CaSc2HfO6 (P4/mmm)

CaSc2HfO6 was derived from SrSc2HfO6 (P4/mmm; itself made from LaAlO3 by substitution) by replacing Sr by Ca.

Method
We optimised the atoms and lattice with plane-wave PBE in GPAW, keeping the symmetry. We then ran the hybrid HSEsol (VASP) on the result. For comparison we relaxed it with the machine-learned potential SevenNet-0.

Computing times, on virtual CPUs of a shared Intel Xeon (Granite Rapids) server
Method | k-points | One run
PBE (GPAW) | 6×6×3 | 3.7 min on 4 CPUs
HSEsol (VASP) | 4×4×2 | not given
SevenNet-0 | n/a | under 1 s on 1 CPU
One run is the wall time to compute the 10-atom cell from scratch, at fixed geometry with those k-points, plus any analysis of its bands, orbitals and charges, which differs between methods.

A machine-learned potential finds that this structure, once disturbed, distorts and gains at least 589 meV per atom.

Properties
Property | Method and value
Band gap (eV) | PBE gives 1.68, HSEsol gives 2.79
Formation energy (eV/atom) | PBE gives −2.777, SevenNet-0 gives −2.823
Volume per atom (Å³) | PBE gives 12.58, SevenNet-0 gives 12.61
Harmonic-mean electron mass (m_e) | PBE gives 0.630
Harmonic-mean hole mass (m_e) | PBE gives 1.01

In PBE the gap is indirect; the valence edge is mainly O p; the conduction edge is mainly Hf d. mBJ in the program VASP has no result, as it failed a test of convergence.

Stability
At 0 K, SevenNet-0 finds it unstable, with imaginary vibration at the zone centre (down to 278i cm⁻¹).

Structure
data_CaSc2HfO6
_symmetry_space_group_name_H-M 'P4/mmm'
_symmetry_Int_Tables_number 123
_cell_length_a 3.925
_cell_length_b 3.925
_cell_length_c 8.166
_cell_angle_alpha 90
_cell_angle_beta 90
_cell_angle_gamma 90
loop_
_atom_site_label
_atom_site_fract_x
_atom_site_fract_y
_atom_site_fract_z
O1 0 0.5 0.3039
O2 0 0 0
O3 0 0 0.5
Sc1 0 0 0.258
Ca1 0.5 0.5 0
Hf1 0.5 0.5 0.5

Ca has 4 O at 2.78 Å; Sc has 6 O at 1.98 to 2.11 Å.